V2TeO6 (P42/mnm)

The starting structure is that of Cr2TeO6 (P42/mnm), with Cr replaced by V.

VASP relaxed the atoms and the lattice in PBE+U, with PBE PAW potentials (O, V_pv, Te), a 520 eV cutoff, Gaussian smearing of 0.05 eV, U = 3.25 eV on V d and 5×5×3 k-points along the computed cell's own vectors. r2SCAN was run once at that geometry, with no U, from the same starting spins. The spins are collinear and spin–orbit coupling is left out, so no moment has an orbital part. An atom's moment is the part within a sphere round it, so the atoms' moments needn't add up to the cell's. In a test, such moments on V to Ni lay typically 0.2 to 0.4 μB from measured ordered moments. In a test, a search of spin orders like the one below ended with antiparallel spins for three in four known antiferromagnets, and with parallel ones for seven in eight ferromagnets.

Computing times, on virtual CPUs of a shared server
Method | k-points | Work | Runs | Total CPU time
PBE+U (VASP) | 5×5×3 | 1 cell of 18 atoms, relaxed | 6 | 32 min
r2SCAN (VASP) | 5×5×3 | 1 cell of 18 atoms, fixed geometry | 1 | 12 min
A total includes any relaxation, mostly from another method's geometry, and further runs for band edges, spin states, other properties or references, whose cells and meshes can differ.

The PBE+U formation energy is against the pure elements, each relaxed by the same method but with no U on V. It includes the fitted corrections of Wang et al. (2021) that the Materials Project uses: −0.687 eV for each O and −1.700 eV for each V. In a test on known compounds, such values lay typically 0.05 eV per atom from measured enthalpies, and over 0.18 in one case of ten. It doesn't show whether the crystal is stable against other compounds.

The crystal is tetragonal (P42/mnm). Its 18-atom cell in POSCAR format:
V2TeO6
1.0
4.6619 0 0
0 4.6619 0
0 0 9.3028
O V Te
12 4 2
Direct
0.7032 0.2968 0
0.2032 0.2032 0.5
0.7968 0.7968 0.5
0.2968 0.7032 0
0.3069 0.6931 0.662
0.6931 0.3069 0.662
0.3069 0.6931 0.338
0.1931 0.1931 0.162
0.8069 0.8069 0.162
0.8069 0.8069 0.838
0.6931 0.3069 0.338
0.1931 0.1931 0.838
0 0 0.3357
0.5 0.5 0.1643
0.5 0.5 0.8357
0 0 0.6643
0 0 0
0.5 0.5 0.5

Spin moments in μB, in the same order of atoms:
PBE+U: 0.00 0.00 0.00 0.00 0.00 0.00 0.00 0.00 0.00 0.00 0.00 0.00 1.83 −1.83 1.83 −1.83 0.00 0.00
r2SCAN: 0.00 0.00 0.00 0.00 0.01 0.01 −0.01 0.01 0.01 −0.01 −0.01 −0.01 1.73 −1.73 1.73 −1.73 0.00 0.00

Property | Method and value
Net spin moment of the 18-atom cell | PBE+U gives 0.00 μB, r2SCAN gives 0.00 μB
Formation energy | PBE+U gives −2.161 eV/atom
Volume | PBE+U gives 11.23 Å³ per atom

In PBE+U the state given has antiparallel spins that cancel, and a gap at the computed k-points. Its spins started with sizes of 3 μB on V. The crystal was first relaxed from a start with parallel spins, and two other patterns of signs were then tried at that geometry. The lower lay 18 meV per atom of V below the first state, so it was relaxed in its turn and is the one given. The first had parallel spins, with a net moment of 8.00 μB for this cell. An order that wasn't tried may lie lower. The relaxation kept the symmetry of the atoms and their starting spins. Any distortions of under 0.02 Å were then averaged out.